Monoclinic Y3LuGa4 from first principles

Y3LuGa4 was built from YB (Cmcm) by replacing 25% of the Y by Lu in an ordered pattern, then replacing B by Ga.

How was it computed?
We optimised the atoms and lattice with plane-wave r2SCAN in our DFT code, keeping the symmetry. For comparison we relaxed it with the hybrid HSE06 (our DFT code) and PBEsol (our DFT code).

Computing times, on virtual CPUs of a shared AMD EPYC server
Method | k-points | One run
r2SCAN (our DFT code) | 8×8×6 | 3.3 min on 1 CPU
PBEsol (our DFT code) | 8×8×6 | 2 min on 1 CPU
LAK (VASP) | 8×8×6 | not given
HSE06 (our DFT code) | 7×7×5 | 85 s on 8 CPUs
One run is the wall time to compute the 8-atom cell from scratch, at fixed geometry with those k-points, plus any analysis of its bands, orbitals and charges, which differs between methods.

The cell's proportions changed by 48% as it relaxed. HSE06 tends to make a metal's bands too wide and its moments too large, so a GGA is often nearer to measurement. The density of states is a broadened average over interpolated bands, and can be 20% or more from the value at the Fermi level itself.

Where are the atoms?
The crystal is monoclinic (Cm). Its primitive cell in JSON:
{"lattice_angstrom": [[0.4815, -5.8911, 0.0022], [-5.9099, -0.0994, -0.0022], [1.5982, -1.4483, -5.3759]], "species": ["Ga", "Ga", "Ga", "Ga", "Lu", "Y", "Y", "Y"], "fractional": [[0.3365, 0.9135, 0.1533], [0.8387, 0.4113, 0.1471], [0.6625, 0.0866, 0.8476], [0.1634, 0.5875, 0.8476], [0.1935, 0.0565, 0.7275], [0.6942, 0.5558, 0.7211], [0.8061, 0.9449, 0.2779], [0.3051, 0.4439, 0.2779]]}

What is known of its stability?
At 0 K, r2SCAN finds no imaginary vibration at the zone centre.

What does the calculation predict?
Property | r2SCAN | HSE06 | PBEsol
Formation energy (eV/atom) | −0.755 | −0.751 | −0.677
Volume per atom (Å³) | 23.43 | 23.73 | 22.73
Bulk modulus (GPa) | n/a | n/a | 75
Density of states within 0.4 eV of E_F (states/eV per atom) | 0.65 | 0.54 | 0.79
Shear modulus (GPa) | n/a | n/a | 46

It has no band gap in r2SCAN, and the states at the Fermi level are mainly Y d and Ga p. It has none in HSE06 either.